Relaxed structures: Pt4GeSn

In Pt4GeSn, every Pt atom was replaced by Co, Ru or Pd. Each began in the structure of Pt4GeSn, and the atoms and the lattice relaxed within its symmetry.

Pt4GeSn (P-6m2), unstable to distortion according to a learned potential, relaxed in PBEsol (GPAW):
{"group": "P-6m2", "cell": {"a": 4.45, "c": 5.609}, "sites": [["Ge", "1c", "1/3", "2/3", 0], ["Pt", "1a", 0, 0, 0], ["Pt", "1d", "1/3", "2/3", 0.5], ["Pt", "2i", "2/3", "1/3", 0.2474], ["Sn", "1b", 0, 0, 0.5]]}

Pt4GeSn (P-6m2), unstable to distortion according to a learned potential, relaxed in rSCAN (VASP):
{"group": "P-6m2", "cell": {"a": 4.461, "c": 5.659}, "sites": [["Ge", "1c", "1/3", "2/3", 0], ["Pt", "1a", 0, 0, 0], ["Pt", "1d", "1/3", "2/3", 0.5], ["Pt", "2i", "2/3", "1/3", 0.2476], ["Sn", "1b", 0, 0, 0.5]]}

Pt4GeSn (P-6m2), unstable to distortion according to a learned potential, relaxed in PBE (CP2K):
{"group": "P-6m2", "cell": {"a": 4.527, "c": 5.705}, "sites": [["Ge", "1c", "1/3", "2/3", 0], ["Pt", "1a", 0, 0, 0], ["Pt", "1d", "1/3", "2/3", 0.5], ["Pt", "2i", "2/3", "1/3", 0.2464], ["Sn", "1b", 0, 0, 0.5]]}

Co4GeSn (P-6m2), spin-polarized, unstable to distortion according to a learned potential, relaxed in PBEsol (GPAW):
{"group": "P-6m2", "cell": {"a": 4.102, "c": 5.048}, "sites": [["Co", "1a", 0, 0, 0], ["Co", "1d", "1/3", "2/3", 0.5], ["Co", "2i", "2/3", "1/3", 0.2416], ["Ge", "1c", "1/3", "2/3", 0], ["Sn", "1b", 0, 0, 0.5]]}

Pd4GeSn (P-6m2), unstable to distortion according to a learned potential, relaxed in rSCAN (VASP):
{"group": "P-6m2", "cell": {"a": 4.417, "c": 5.627}, "sites": [["Ge", "1c", "1/3", "2/3", 0], ["Pd", "1a", 0, 0, 0], ["Pd", "1d", "1/3", "2/3", 0.5], ["Pd", "2i", "2/3", "1/3", 0.2473], ["Sn", "1b", 0, 0, 0.5]]}

Pd4GeSn (P-6m2), unstable to distortion according to a learned potential, relaxed in PBE (CP2K):
{"group": "P-6m2", "cell": {"a": 4.496, "c": 5.701}, "sites": [["Ge", "1c", "1/3", "2/3", 0], ["Pd", "1a", 0, 0, 0], ["Pd", "1d", "1/3", "2/3", 0.5], ["Pd", "2i", "2/3", "1/3", 0.2465], ["Sn", "1b", 0, 0, 0.5]]}

Ru4GeSn (P-6m2), held on the lattice of Pt4GeSn, spin-polarized, relaxed in PBEsol (GPAW):
{"group": "P-6m2", "cell": {"a": 4.45, "c": 5.609}, "sites": [["Ge", "1c", "1/3", "2/3", 0], ["Ru", "1a", 0, 0, 0], ["Ru", "1d", "1/3", "2/3", 0.5], ["Ru", "2i", "2/3", "1/3", 0.2322], ["Sn", "1b", 0, 0, 0.5]]}
